Ga4AlInN4SbP (Cm)

This crystal was built from Ga2AlN2P (Imm2; itself made from GaN by substitution) by replacing 50% of the P by Sb in an ordered pattern, then replacing 50% of the Al by In in an ordered pattern.

We optimised the atoms and lattice with plane-wave r2SCAN, keeping the symmetry. For comparison we relaxed it with the hybrid HSE06 and the machine-learned potential PET-OMat-S.

Computing times, on virtual CPUs of a shared AMD EPYC server
Method | k-points | One run
r2SCAN | 6×6×6 | 2.1 min on 1 CPU
r2SCAN+SOC | 6×6×6 | 3.8 min on 2 CPUs
HSE06 | 6×6×6 | 2.2 min on 6 CPUs
PET-OMat-S | n/a | under 1 s on 1 CPU
One run is the wall time to compute the 12-atom cell from scratch, at fixed geometry with those k-points, plus any analysis of its bands, orbitals and charges, which differs between methods.

The formation energy's elemental references include orthorhombic P. HSE06 tends to make a metal's bands too wide and its moments too large, so a GGA is often nearer to measurement. The density of states is a broadened average over interpolated bands, and can be 20% or more from the value at the Fermi level itself.

data_Ga4AlInN4SbP
_symmetry_space_group_name_H-M 'Cm'
_symmetry_Int_Tables_number 8
_cell_length_a 6.02
_cell_length_b 11.036
_cell_length_c 6.031
_cell_angle_alpha 90
_cell_angle_beta 114.42
_cell_angle_gamma 90
loop_
_atom_site_label
_atom_site_fract_x
_atom_site_fract_y
_atom_site_fract_z
N1 0.1152 0.3235 0.3773
N2 0.1242 0.1893 0.8737
In1 0.0954 0 0.9751
Al1 0.5418 0 0.4097
Sb1 0.6018 0 0.8715
P1 0.1151 0 0.4199
Ga1 0.4795 0.1993 0.0196
Ga2 0.4791 0.3063 0.5163

Property | r2SCAN | HSE06 | PET-OMat-S
Formation energy (eV/atom) | −0.235 | −0.153 | −0.169
Volume per atom (Å³) | 15.20 | 15.14 | 15.79
Bulk modulus (GPa) | n/a | n/a | 103
Density of states within 0.4 eV of E_F (states/eV per atom) | 0.19 | 0.17 | n/a

It has no band gap in r2SCAN. It has none in HSE06 either.

At 0 K, r2SCAN finds no imaginary vibration at the zone centre.